Relaxed structures: Nb3VC3Si

A uniaxial stress strained Nb3VC3Si along [1-100]. Positive strain is tensile. Indices refer to the conventional cell of the ordered crystal (P3m1). The atoms and the rest of the lattice relaxed, so that the only stress is the imposed one.

Nb3VC3Si (P3m1), -1% uniaxial strain along [1-100], relaxed in r2SCAN (VASP):
{"group": "Cm", "cell": {"a": 5.375, "b": 3.142, "c": 22.629, "beta": 90.03}, "sites": [["C", "2a", 0.0003, 0, 0.1037], ["C", "2a", 0.0008, 0, 0.3885], ["C", "2a", 0.1662, 0.5, 0.8845], ["C", "2a", 0.1662, 0.5, 0.6209], ["C", "2a", 0.3323, 0, 0.9885], ["C", "2a", 0.3335, 0, 0.5047], ["Nb", "2a", 0.0001, 0, 0.5638], ["Nb", "2a", 0.1663, 0.5, 0.0459], ["Nb", "2a", 0.1669, 0.5, 0.4457], ["Nb", "2a", 0.3328, 0, 0.6742], ["Nb", "2a", 0.3339, 0, 0.1581], ["Nb", "2a", 0.3343, 0, 0.3355], ["Si", "2a", 0.1694, 0.5, 0.2463], ["Si", "2a", 0.4976, 0.5, 0.7623], ["V", "2a", 0.3332, 0, 0.8412], ["V", "2a", 0.4996, 0.5, 0.9363]]}

Nb3VC3Si (P3m1), -1% uniaxial strain along [1-100], relaxed in PBE (Quantum ESPRESSO):
{"group": "Cm", "cell": {"a": 5.367, "b": 3.138, "c": 22.796, "beta": 90.03}, "sites": [["C", "2a", 0.0005, 0, 0.1036], ["C", "2a", 0.0011, 0, 0.3886], ["C", "2a", 0.1658, 0.5, 0.8854], ["C", "2a", 0.1661, 0.5, 0.62], ["C", "2a", 0.3324, 0, 0.9888], ["C", "2a", 0.3335, 0, 0.5043], ["Nb", "2a", 0.1666, 0.5, 0.0462], ["Nb", "2a", 0.1673, 0.5, 0.4457], ["Nb", "2a", 0.3325, 0, 0.6727], ["Nb", "2a", 0.3343, 0, 0.1575], ["Nb", "2a", 0.3346, 0, 0.3361], ["Nb", "2a", 0.4999, 0.5, 0.563], ["Si", "2a", 0.1695, 0.5, 0.2464], ["Si", "2a", 0.4974, 0.5, 0.7621], ["V", "2a", 0.3327, 0, 0.8427], ["V", "2a", 0.4993, 0.5, 0.9371]]}

Nb3VC3Si (P3m1), -2% uniaxial strain along [1-100], relaxed in r2SCAN (VASP):
{"group": "Cm", "cell": {"a": 5.32, "b": 3.15, "c": 22.716, "beta": 90.06}, "sites": [["C", "2a", 0.0007, 0, 0.1036], ["C", "2a", 0.0019, 0, 0.3886], ["C", "2a", 0.1653, 0.5, 0.8847], ["C", "2a", 0.1656, 0.5, 0.6207], ["C", "2a", 0.3312, 0, 0.9885], ["C", "2a", 0.3337, 0, 0.5046], ["Nb", "2a", 0.0001, 0, 0.5636], ["Nb", "2a", 0.1661, 0.5, 0.0459], ["Nb", "2a", 0.1674, 0.5, 0.4458], ["Nb", "2a", 0.3319, 0, 0.674], ["Nb", "2a", 0.335, 0, 0.158], ["Nb", "2a", 0.3357, 0, 0.3356], ["Si", "2a", 0.1726, 0.5, 0.2463], ["Si", "2a", 0.4946, 0.5, 0.7623], ["V", "2a", 0.3326, 0, 0.8414], ["V", "2a", 0.499, 0.5, 0.9364]]}

Nb3VC3Si (P3m1), -2% uniaxial strain along [1-100], relaxed in PBE (Quantum ESPRESSO):
{"group": "Cm", "cell": {"a": 5.313, "b": 3.146, "c": 22.881, "beta": 90.06}, "sites": [["C", "2a", 0.0012, 0, 0.1036], ["C", "2a", 0.0024, 0, 0.3887], ["C", "2a", 0.1648, 0.5, 0.8856], ["C", "2a", 0.1653, 0.5, 0.6198], ["C", "2a", 0.3314, 0, 0.9888], ["C", "2a", 0.3338, 0, 0.5042], ["Nb", "2a", 0.1665, 0.5, 0.0462], ["Nb", "2a", 0.168, 0.5, 0.4458], ["Nb", "2a", 0.3313, 0, 0.6725], ["Nb", "2a", 0.3357, 0, 0.1574], ["Nb", "2a", 0.3364, 0, 0.3361], ["Nb", "2a", 0.4995, 0.5, 0.5628], ["Si", "2a", 0.1727, 0.5, 0.2464], ["Si", "2a", 0.4944, 0.5, 0.7621], ["V", "2a", 0.3316, 0, 0.8429], ["V", "2a", 0.4984, 0.5, 0.9372]]}

Nb3VC3Si (P3m1), -3% uniaxial strain along [1-100], relaxed in r2SCAN (VASP):
{"group": "Cm", "cell": {"a": 5.266, "b": 3.159, "c": 22.802, "beta": 90.1}, "sites": [["C", "2a", 0.0014, 0, 0.1036], ["C", "2a", 0.0033, 0, 0.3886], ["C", "2a", 0.1642, 0.5, 0.8849], ["C", "2a", 0.1648, 0.5, 0.6205], ["C", "2a", 0.3302, 0, 0.9885], ["C", "2a", 0.3341, 0, 0.5045], ["Nb", "2a", 0.1658, 0.5, 0.0459], ["Nb", "2a", 0.1682, 0.5, 0.4458], ["Nb", "2a", 0.3307, 0, 0.6737], ["Nb", "2a", 0.3364, 0, 0.1579], ["Nb", "2a", 0.3375, 0, 0.3356], ["Nb", "2a", 0.4998, 0.5, 0.5634], ["Si", "2a", 0.1763, 0.5, 0.2463], ["Si", "2a", 0.4913, 0.5, 0.7623], ["V", "2a", 0.3315, 0, 0.8416], ["V", "2a", 0.4981, 0.5, 0.9367]]}

Nb3VC3Si (P3m1), -3% uniaxial strain along [1-100], relaxed in PBE (Quantum ESPRESSO):
{"group": "Cm", "cell": {"a": 5.259, "b": 3.155, "c": 22.963, "beta": 90.09}, "sites": [["C", "2a", 0.0022, 0, 0.1035], ["C", "2a", 0.0039, 0, 0.3887], ["C", "2a", 0.1635, 0.5, 0.8858], ["C", "2a", 0.1642, 0.5, 0.6197], ["C", "2a", 0.3305, 0, 0.9888], ["C", "2a", 0.334, 0, 0.5042], ["Nb", "2a", 0.1666, 0.5, 0.0462], ["Nb", "2a", 0.1689, 0.5, 0.4459], ["Nb", "2a", 0.3297, 0, 0.6724], ["Nb", "2a", 0.3376, 0, 0.1574], ["Nb", "2a", 0.3385, 0, 0.3361], ["Nb", "2a", 0.4991, 0.5, 0.5626], ["Si", "2a", 0.1763, 0.5, 0.2464], ["Si", "2a", 0.491, 0.5, 0.7621], ["V", "2a", 0.3301, 0, 0.843], ["V", "2a", 0.4973, 0.5, 0.9374]]}

Nb3VC3Si (P3m1), -3% uniaxial strain along [1-100], other dimensions held, relaxed in r2SCAN (VASP):
{"group": "Cm", "cell": {"a": 5.266, "b": 3.134, "c": 22.533, "beta": 90.0}, "sites": [["C", "2a", 0.0013, 0, 0.1037], ["C", "2a", 0.003, 0, 0.3883], ["C", "2a", 0.1645, 0.5, 0.8845], ["C", "2a", 0.1648, 0.5, 0.6212], ["C", "2a", 0.3309, 0, 0.9881], ["C", "2a", 0.3339, 0, 0.5047], ["Nb", "2a", 0.1662, 0.5, 0.0458], ["Nb", "2a", 0.168, 0.5, 0.4458], ["Nb", "2a", 0.3307, 0, 0.6749], ["Nb", "2a", 0.3358, 0, 0.1584], ["Nb", "2a", 0.3371, 0, 0.3349], ["Nb", "2a", 0.4998, 0.5, 0.5638], ["Si", "2a", 0.175, 0.5, 0.2463], ["Si", "2a", 0.4925, 0.5, 0.7626], ["V", "2a", 0.3316, 0, 0.8408], ["V", "2a", 0.4983, 0.5, 0.9362]]}

Nb3VC3Si (P3m1), -3% uniaxial strain along [1-100], other dimensions held, relaxed in PBE (Quantum ESPRESSO):
{"group": "Cm", "cell": {"a": 5.259, "b": 3.13, "c": 22.705, "beta": 90.0}, "sites": [["C", "2a", 0.0018, 0, 0.1036], ["C", "2a", 0.0034, 0, 0.3885], ["C", "2a", 0.1641, 0.5, 0.8853], ["C", "2a", 0.1644, 0.5, 0.6204], ["C", "2a", 0.3312, 0, 0.9884], ["C", "2a", 0.3338, 0, 0.5044], ["Nb", "2a", 0.1667, 0.5, 0.046], ["Nb", "2a", 0.1685, 0.5, 0.4458], ["Nb", "2a", 0.3299, 0, 0.6735], ["Nb", "2a", 0.3366, 0, 0.1578], ["Nb", "2a", 0.3379, 0, 0.3354], ["Nb", "2a", 0.4991, 0.5, 0.5631], ["Si", "2a", 0.1751, 0.5, 0.2463], ["Si", "2a", 0.4922, 0.5, 0.7624], ["V", "2a", 0.3308, 0, 0.8422], ["V", "2a", 0.4979, 0.5, 0.9369]]}
